Relaxed structures: Sr6ZrO8

In Sr6ZrO8, a fraction x of the Sr atoms was replaced by Ba. Every composition used one cell of 15 atoms with 6 of these sites, and the atoms and the lattice relaxed.

Sr6ZrO8 (Fm-3m), relaxed in r2SCAN (VASP):
{"group": "Fm-3m", "cell": {"a": 10.163}, "sites": [["O", "8c", 0.25, 0.25, 0.25], ["O", "24e", 0, 0, 0.2108], ["Sr", "24d", 0, 0.25, 0.25], ["Zr", "4a", 0, 0, 0]]}

Sr6ZrO8 (Fm-3m), relaxed in PBEsol (VASP):
{"group": "Fm-3m", "cell": {"a": 10.093}, "sites": [["O", "8c", 0.25, 0.25, 0.25], ["O", "24e", 0, 0, 0.2115], ["Sr", "24d", 0, 0.25, 0.25], ["Zr", "4a", 0, 0, 0]]}

Sr6ZrO8 (Fm-3m), relaxed in SOGGA11 (VASP):
{"group": "Fm-3m", "cell": {"a": 10.293}, "sites": [["O", "8c", 0.25, 0.25, 0.25], ["O", "24e", 0, 0, 0.21], ["Sr", "24d", 0, 0.25, 0.25], ["Zr", "4a", 0, 0, 0]]}

Sr6ZrO8 (Fm-3m), relaxed in B3PW91 (VASP):
{"group": "Fm-3m", "cell": {"a": 10.168}, "sites": [["O", "8c", 0.25, 0.25, 0.25], ["O", "24e", 0, 0, 0.2104], ["Sr", "24d", 0, 0.25, 0.25], ["Zr", "4a", 0, 0, 0]]}

BaSr5ZrO8 (Immm), relaxed in PBEsol (VASP):
{"group": "Immm", "cell": {"a": 7.124, "b": 7.289, "c": 10.211}, "sites": [["Ba", "2d", 0, 0.5, 0], ["O", "4i", 0, 0, 0.211], ["O", "4j", 0, 0.5, 0.2557], ["O", "8n", 0.2132, 0.2049, 0], ["Sr", "2b", 0, 0.5, 0.5], ["Sr", "8k", 0.25, 0.25, 0.25], ["Zr", "2a", 0, 0, 0]]}

Ba3Sr3ZrO8 (C2/m), relaxed in PBEsol (VASP):
{"group": "C2/m", "cell": {"a": 10.382, "b": 10.397, "c": 7.273, "beta": 134.2}, "sites": [["Ba", "2d", 0, 0.5, 0.5], ["Ba", "4e", 0.25, 0.25, 0], ["O", "4g", 0, 0.206, 0], ["O", "4h", 0, 0.2439, 0.5], ["O", "4i", 0.1997, 0, 0.991], ["O", "4i", 0.2049, 0, 0.4163], ["Sr", "2c", 0, 0, 0.5], ["Sr", "4f", 0.25, 0.25, 0.5], ["Zr", "2a", 0, 0, 0]]}

Ba3Sr3ZrO8 (C2/m), relaxed in SOGGA11 (VASP):
{"group": "C2/m", "cell": {"a": 10.533, "b": 10.552, "c": 7.403, "beta": 134.38}, "sites": [["Ba", "2d", 0, 0.5, 0.5], ["Ba", "4e", 0.25, 0.25, 0], ["O", "4g", 0, 0.2053, 0], ["O", "4h", 0, 0.2446, 0.5], ["O", "4i", 0.2, 0, 0.9928], ["O", "4i", 0.2051, 0, 0.4148], ["Sr", "2c", 0, 0, 0.5], ["Sr", "4f", 0.25, 0.25, 0.5], ["Zr", "2a", 0, 0, 0]]}

Ba3Sr3ZrO8 (C2/m), relaxed in HSE06 (VASP):
{"group": "C2/m", "cell": {"a": 10.445, "b": 10.461, "c": 7.319, "beta": 134.23}, "sites": [["Ba", "2d", 0, 0.5, 0.5], ["Ba", "4e", 0.25, 0.25, 0], ["O", "4g", 0, 0.205, 0], ["O", "4h", 0, 0.244, 0.5], ["O", "4i", 0.1986, 0, 0.9911], ["O", "4i", 0.204, 0, 0.4145], ["Sr", "2c", 0, 0, 0.5], ["Sr", "4f", 0.25, 0.25, 0.5], ["Zr", "2a", 0, 0, 0]]}

Ba3Sr3ZrO8 (C2/m), relaxed in B3PW91 (VASP):
{"group": "C2/m", "cell": {"a": 10.468, "b": 10.485, "c": 7.337, "beta": 134.22}, "sites": [["Ba", "2d", 0, 0.5, 0.5], ["Ba", "4e", 0.25, 0.25, 0], ["O", "4g", 0, 0.2049, 0], ["O", "4h", 0, 0.244, 0.5], ["O", "4i", 0.1986, 0, 0.9911], ["O", "4i", 0.2039, 0, 0.4144], ["Sr", "2c", 0, 0, 0.5], ["Sr", "4f", 0.25, 0.25, 0.5], ["Zr", "2a", 0, 0, 0]]}

Ba5SrZrO8 (Immm), relaxed in PBEsol (VASP):
{"group": "Immm", "cell": {"a": 7.407, "b": 7.574, "c": 10.558}, "sites": [["Ba", "2d", 0, 0.5, 0], ["Ba", "8k", 0.25, 0.25, 0.25], ["O", "4i", 0, 0, 0.202], ["O", "4j", 0, 0.5, 0.2566], ["O", "8n", 0.2071, 0.2002, 0], ["Sr", "2b", 0, 0.5, 0.5], ["Zr", "2a", 0, 0, 0]]}

Ba5SrZrO8 (Immm), relaxed in HSE06 (VASP):
{"group": "Immm", "cell": {"a": 7.456, "b": 7.623, "c": 10.63}, "sites": [["Ba", "2d", 0, 0.5, 0], ["Ba", "8k", 0.25, 0.25, 0.25], ["O", "4i", 0, 0, 0.2008], ["O", "4j", 0, 0.5, 0.2565], ["O", "8n", 0.2062, 0.1992, 0], ["Sr", "2b", 0, 0.5, 0.5], ["Zr", "2a", 0, 0, 0]]}

Ba6ZrO8 (Fm-3m), relaxed in r2SCAN (VASP):
{"group": "Fm-3m", "cell": {"a": 10.773}, "sites": [["Ba", "24d", 0, 0.25, 0.25], ["O", "8c", 0.25, 0.25, 0.25], ["O", "24e", 0, 0, 0.2006], ["Zr", "4a", 0, 0, 0]]}

Ba6ZrO8 (Fm-3m), relaxed in SOGGA11 (VASP):
{"group": "Fm-3m", "cell": {"a": 10.794}, "sites": [["Ba", "24d", 0, 0.25, 0.25], ["O", "8c", 0.25, 0.25, 0.25], ["O", "24e", 0, 0, 0.2014], ["Zr", "4a", 0, 0, 0]]}

Ba6ZrO8 (Fm-3m), relaxed in B3PW91 (VASP):
{"group": "Fm-3m", "cell": {"a": 10.771}, "sites": [["Ba", "24d", 0, 0.25, 0.25], ["O", "8c", 0.25, 0.25, 0.25], ["O", "24e", 0, 0, 0.2005], ["Zr", "4a", 0, 0, 0]]}
